Relaxed structures: Pd20Te7

In Pd20Te7, one Pd atom in 20 (site 3 of 4) was replaced by Ni, Cu or Pt. All runs used one cell of 27 atoms, in which the atoms and the lattice relaxed.

Pd20Te7 (R-3), relaxed in r2SCAN:
{"group": "R-3", "cell": {"a": 11.944, "c": 11.278}, "sites": [["Pd", "6c", 0, 0, 0.3799], ["Pd", "18f", 0.0016, 0.2301, 0.5454], ["Pd", "18f", 0.033, 0.8604, 0.1837], ["Pd", "18f", 0.0519, 0.793, 0.936], ["Te", "3a", 0, 0, 0], ["Te", "18f", 0.0348, 0.8032, 0.6857]]}

Pd20Te7 (R-3), relaxed in HSE06:
{"group": "R-3", "cell": {"a": 11.898, "c": 11.182}, "sites": [["Pd", "6c", 0, 0, 0.3791], ["Pd", "18f", 0.0071, 0.7743, 0.4518], ["Pd", "18f", 0.0348, 0.8621, 0.1827], ["Pd", "18f", 0.0529, 0.7919, 0.9344], ["Te", "3a", 0, 0, 0], ["Te", "18f", 0.037, 0.8051, 0.6841]]}

Ni substituting for Pd (site 3 of 4) in Pd20Te7 (R-3), 1 in 20, relaxed in r2SCAN:
27
Lattice="5.9773 3.4027 3.7653 -5.9748 3.4432 3.7242 0.0363 -6.8588 3.7564" pbc="T T T"
Pd 1.217 -1.423 2.059
Pd -1.859 -0.321 2.052
Pd 0.615 1.784 2.089
Te -0.981 -2.367 3.526
Te 2.546 0.371 3.521
Te -1.623 2.049 3.525
Pd -0.022 0.011 4.28
Pd -1.791 -4.754 4.396
Pd 5.034 0.719 4.494
Pd -3.184 4.042 4.479
Pd 1.32 -2.384 5.126
Pd -2.759 0.005 5.109
Pd 1.427 2.304 5.147
Pd -1.376 -2.328 6.132
Pd 2.829 -0.169 6.071
Pd -1.354 2.33 6.132
Pd 3.254 -3.918 6.772
Pd -5.054 -0.758 6.767
Pd 1.836 4.704 6.791
Pd 0.08 -0.02 6.983
Te 1.626 -2.059 7.742
Te -2.496 -0.223 7.736
Te 0.937 2.355 7.767
Pd -0.603 -1.792 9.181
Pd 1.943 0.316 9.192
Ni -1.047 1.328 9.185
Te 0.027 0.02 11.19

Ni substituting for Pd (site 3 of 4) in Pd20Te7 (R-3), 1 in 20, relaxed in PBEsol:
27
Lattice="5.9366 3.3706 3.7192 -5.9257 3.4024 3.6728 0.0331 -6.7838 3.7059" pbc="T T T"
Pd 1.241 -1.466 2.071
Pd -1.914 -0.327 2.057
Pd 0.639 1.827 2.1
Te -0.957 -2.344 3.473
Te 2.518 0.366 3.476
Te -1.612 2.014 3.474
Pd -0.023 0.012 4.215
Pd -1.74 -4.717 4.32
Pd 4.987 0.757 4.408
Pd -3.197 3.962 4.388
Pd 1.375 -2.304 5.04
Pd -2.729 -0.079 5.004
Pd 1.346 2.314 5.064
Pd 2.795 -0.063 6.033
Pd -1.288 -2.33 6.076
Pd -1.409 2.248 6.082
Pd 3.253 -3.867 6.694
Pd -4.982 -0.792 6.707
Pd 1.792 4.682 6.72
Pd 0.087 -0.015 6.911
Te 1.627 -2.026 7.647
Te -2.465 -0.229 7.626
Te 0.923 2.342 7.67
Pd -0.629 -1.841 9.015
Pd 2.015 0.334 9.019
Ni -1.077 1.384 9.041
Te 0.038 0.008 11.039

Ni substituting for Pd (site 3 of 4) in Pd20Te7 (R-3), 1 in 20, relaxed in HSE06:
27
Lattice="5.9495 3.3912 3.7125 -5.9755 3.4468 3.7034 0.035 -6.8374 3.7072" pbc="T T T"
Pd 1.228 -1.387 1.997
Pd -1.846 -0.345 2.005
Pd 0.601 1.783 2.044
Te -0.951 -2.362 3.5
Te 2.524 0.404 3.502
Te -1.62 2.026 3.524
Pd -0.027 0.009 4.221
Pd -1.808 -4.721 4.351
Pd 5.001 0.658 4.49
Pd -3.151 4.05 4.466
Pd 1.387 -2.318 5.027
Pd -2.756 -0.088 5.029
Pd 1.302 2.371 5.028
Pd -1.319 -2.383 6.083
Pd 2.732 0.011 6.081
Pd -1.47 2.268 6.136
Pd 3.224 -3.902 6.662
Pd -5.063 -0.708 6.671
Pd 1.867 4.682 6.688
Pd 0.019 -0.033 6.929
Te 1.624 -2.016 7.627
Te -2.514 -0.249 7.644
Te 0.893 2.356 7.642
Pd -0.582 -1.801 9.135
Pd 1.902 0.34 9.095
Ni -1.065 1.314 9.085
Te -0.005 0.047 11.061

Cu substituting for Pd (site 3 of 4) in Pd20Te7 (R-3), 1 in 20, relaxed in r2SCAN:
27
Lattice="5.9491 3.4166 3.7245 -5.9817 3.4588 3.7371 0.0207 -6.9231 3.775" pbc="T T T"
Pd -1.787 -0.331 2.033
Pd 1.203 -1.44 2.084
Pd 0.659 1.769 2.066
Te 2.565 0.373 3.506
Te -1.553 2.023 3.522
Te -0.988 -2.374 3.565
Te -5.93 3.441 3.718
Pd -1.784 -4.801 4.366
Pd 0.009 0.004 4.375
Pd 5.021 0.616 4.546
Pd -3.188 3.943 4.452
Pd 1.328 -2.437 5.067
Pd -2.762 0.022 5.144
Pd 1.43 2.368 5.053
Cu 4.548 -1.91 5.391
Pd -0.645 5.042 5.48
Pd 2.654 -0.065 6.134
Pd -1.342 2.321 6.139
Pd -1.357 -2.389 6.171
Pd 3.253 -3.92 6.737
Pd -5.165 -0.823 6.685
Pd 1.894 4.718 6.72
Pd -0.087 -0.003 7.123
Te 1.56 -2.065 7.695
Te -2.62 -0.42 7.724
Te 0.994 2.36 7.659
Pd 1.915 0.281 9.145

Cu substituting for Pd (site 3 of 4) in Pd20Te7 (R-3), 1 in 20, relaxed in PBEsol:
27
Lattice="5.8664 3.3978 3.6715 -5.9108 3.4416 3.7017 0.016 -6.8721 3.7165" pbc="T T T"
Pd -1.817 -0.318 2.044
Pd 0.669 1.817 2.042
Pd 1.243 -1.488 2.093
Te 2.521 0.396 3.447
Te -0.973 -2.348 3.519
Te -1.532 2.001 3.487
Te -5.869 3.406 3.681
Pd -1.749 -4.762 4.296
Pd 0.024 0.005 4.306
Pd 4.958 0.682 4.449
Pd -3.192 3.883 4.365
Pd 1.392 -2.366 4.973
Pd 1.315 2.405 4.972
Pd -2.703 -0.068 5.055
Cu 4.41 -1.828 5.267
Pd -0.687 4.945 5.374
Pd -1.256 -2.406 6.118
Pd 2.599 0.04 6.066
Pd -1.422 2.265 6.109
Pd -5.101 -0.836 6.616
Pd 3.226 -3.873 6.671
Pd 1.818 4.704 6.668
Pd -0.095 0.003 7.039
Te 1.531 -2.025 7.591
Te -2.59 -0.441 7.636
Te 0.951 2.349 7.568
Pd 1.942 0.304 8.997

Cu substituting for Pd (site 3 of 4) in Pd20Te7 (R-3), 1 in 20, relaxed in HSE06:
27
Lattice="5.9277 3.4064 3.7111 -5.9467 3.4457 3.7045 0.0252 -6.8991 3.7513" pbc="T T T"
Pd -1.785 -0.352 2.035
Pd 1.21 -1.425 2.079
Pd 0.651 1.761 2.058
Te 2.548 0.398 3.51
Te -1.552 1.992 3.519
Te -0.942 -2.379 3.55
Te -5.899 3.423 3.701
Pd 0.015 -0.006 4.343
Pd -1.773 -4.782 4.358
Pd -3.155 3.919 4.428
Pd 5.006 0.633 4.515
Pd 1.421 -2.386 5.014
Pd 1.346 2.408 4.992
Pd -2.744 -0.059 5.079
Cu 4.495 -1.893 5.343
Pd -0.61 5.02 5.436
Pd -1.273 -2.43 6.143
Pd 2.658 0.041 6.14
Pd -1.404 2.282 6.13
Pd -5.12 -0.811 6.631
Pd 3.246 -3.916 6.692
Pd 1.905 4.699 6.679
Pd -0.077 -0.002 7.084
Te 1.596 -2.028 7.627
Te -2.586 -0.476 7.644
Te 0.973 2.361 7.592
Pd 1.907 0.294 9.098

Pt substituting for Pd (site 3 of 4) in Pd20Te7 (R-3), 1 in 20, relaxed in r2SCAN:
27
Lattice="5.9971 3.4544 3.7549 -5.9749 3.4403 3.7325 -0.0011 -6.913 3.7605" pbc="T T T"
Pd -1.856 -0.327 2.039
Pd 0.619 1.789 2.036
Pd 1.244 -1.452 2.075
Te 2.563 0.377 3.52
Te -1.599 2.042 3.523
Te -0.985 -2.368 3.551
Pd 0.009 0.016 4.269
Pd -1.873 -4.744 4.471
Pd 5.07 0.754 4.486
Pd -3.176 3.999 4.487
Pd 1.319 -2.388 5.128
Pd -2.727 -0.004 5.084
Pd 1.42 2.344 5.121
Pd 2.783 -0.096 6.093
Pd -1.341 2.341 6.138
Pd -1.38 -2.364 6.165
Pd 3.188 -3.998 6.761
Pd -5.058 -0.757 6.762
Pd 1.868 4.755 6.775
Pd 0.049 -0.024 6.985
Te 0.02 6.877 7.475
Te 1.606 -2.06 7.739
Te -2.559 -0.338 7.701
Te 0.994 2.376 7.721
Pd -0.63 -1.838 9.183
Pd 1.908 0.344 9.218
Pt -1.178 1.401 9.203

Pt substituting for Pd (site 3 of 4) in Pd20Te7 (R-3), 1 in 20, relaxed in PBEsol:
27
Lattice="5.9241 3.4281 3.7048 -5.907 3.4079 3.6963 -0.0089 -6.8539 3.7169" pbc="T T T"
Pd 1.273 -1.507 2.103
Pd -1.911 -0.332 2.071
Pd 0.657 1.857 2.078
Te -0.956 -2.353 3.502
Te 2.524 0.392 3.472
Te -1.585 2.001 3.484
Pd 0.011 0.009 4.215
Pd -1.796 -4.733 4.381
Pd 5.001 0.809 4.397
Pd -3.196 3.915 4.394
Pd 1.397 -2.314 5.042
Pd -2.695 -0.097 5.019
Pd 1.306 2.379 5.031
Pd -1.286 -2.404 6.107
Pd 2.719 0.038 6.062
Pd -1.415 2.277 6.091
Pd 3.197 -3.926 6.723
Pd -4.999 -0.82 6.721
Pd 1.795 4.735 6.728
Pd 0.016 -0.024 6.92
Te 0.016 6.828 7.392
Te -2.53 -0.381 7.623
Te 0.964 2.354 7.626
Te 1.584 -2.021 7.65
Pd -0.67 -1.894 9.03
Pd 1.947 0.339 9.043
Pt -1.248 1.476 9.031

Pt substituting for Pd (site 3 of 4) in Pd20Te7 (R-3), 1 in 20, relaxed in HSE06:
27
Lattice="5.971 3.4456 3.7203 -5.9535 3.4325 3.7047 -0.0026 -6.8901 3.7234" pbc="T T T"
Pd 1.257 -1.428 2.043
Pd -1.839 -0.343 2.007
Pd 0.597 1.785 2.008
Te -0.952 -2.37 3.533
Te 2.538 0.402 3.511
Te -1.607 2.017 3.516
Pd 0.004 0.012 4.221
Pd -1.887 -4.715 4.449
Pd 5.045 0.734 4.463
Pd -3.143 3.998 4.47
Pd 1.396 -2.336 5.046
Pd -2.717 -0.093 5.008
Pd 1.323 2.383 5.044
Pd -1.3 -2.4 6.135
Pd 2.763 0 6.075
Pd -1.429 2.294 6.126
Pd 3.152 -3.992 6.681
Pd -5.038 -0.731 6.684
Pd 1.882 4.735 6.695
Pd 0.04 -0.017 6.936
Te 1.613 -2.031 7.648
Te -2.54 -0.366 7.616
Te 0.956 2.381 7.635
Pd -0.605 -1.823 9.119
Pd 1.886 0.369 9.146
Pt -1.193 1.39 9.136
Te 0.006 -0.024 11.128
